Crystal record: CrIr3Ru2 (Amm2)

CrIr3Ru2 was built from CrRu5 (Amm2) by replacing 60% of the Ru by Ir in an ordered pattern.

How was it computed?
We optimised the atoms and lattice with plane-wave r2SCAN in VASP, keeping the symmetry. For comparison we relaxed it with PBEsol (Quantum ESPRESSO) and the machine-learned potential MACE-MPA-0.

Computing times, on virtual CPUs of a shared AMD EPYC server
Method | k-points | One run
r2SCAN (VASP) | 13×9×13 | not given
r2SCAN (GPAW) | 13×9×13 | 14 min on 8 CPUs
PBEsol (Quantum ESPRESSO) | 13×9×13 | not given
v2-sregTM (VASP) | 13×9×13 | not given
LAK (VASP) | 13×9×13 | not given
MACE-MPA-0 | n/a | under 1 s on 1 CPU
One run is the wall time to compute the 6-atom cell from scratch, at fixed geometry with those k-points, plus any analysis of its bands, orbitals and charges, which differs between methods.

The properties listed below are for a state with no moment on Cr. The density of states is a broadened average over interpolated bands, and can be 20% or more from the value at the Fermi level itself.

What does the calculation predict?
Property | r2SCAN | PBEsol | MACE-MPA-0
Formation energy (eV/atom) | −0.092 | −0.144 | −0.112
Volume per atom (Å³) | 13.55 | 13.33 | 13.86
Bulk modulus (GPa) | n/a | n/a | 361
Density of states within 0.4 eV of E_F (states/eV per atom) | 0.77 | 0.78 | n/a

It has no band gap in r2SCAN, and the states at the Fermi level are mainly Ir d, Ru d and Cr d.

What is known of its stability?
At 0 K, MACE-MPA-0 finds no imaginary vibration in a supercell of 48 atoms. Its r2SCAN energy of mixing from CrRu5 and CrIr5 in the Amm2 structure is −95 meV/atom.

Where are the atoms?
The crystal is orthorhombic (Amm2). Its primitive cell in POSCAR format:
CrIr3Ru2
1.0
0 -2.7048 0
4.2783 0 0
0 1.3524 7.0273
Cr Ir Ru
1 3 2
Direct
0.998 0 0.9959
0.6646 0 0.3293
0.3387 0 0.6774
0.5531 0.5 0.1061
0.8917 0.5 0.7833
0.2226 0.5 0.4451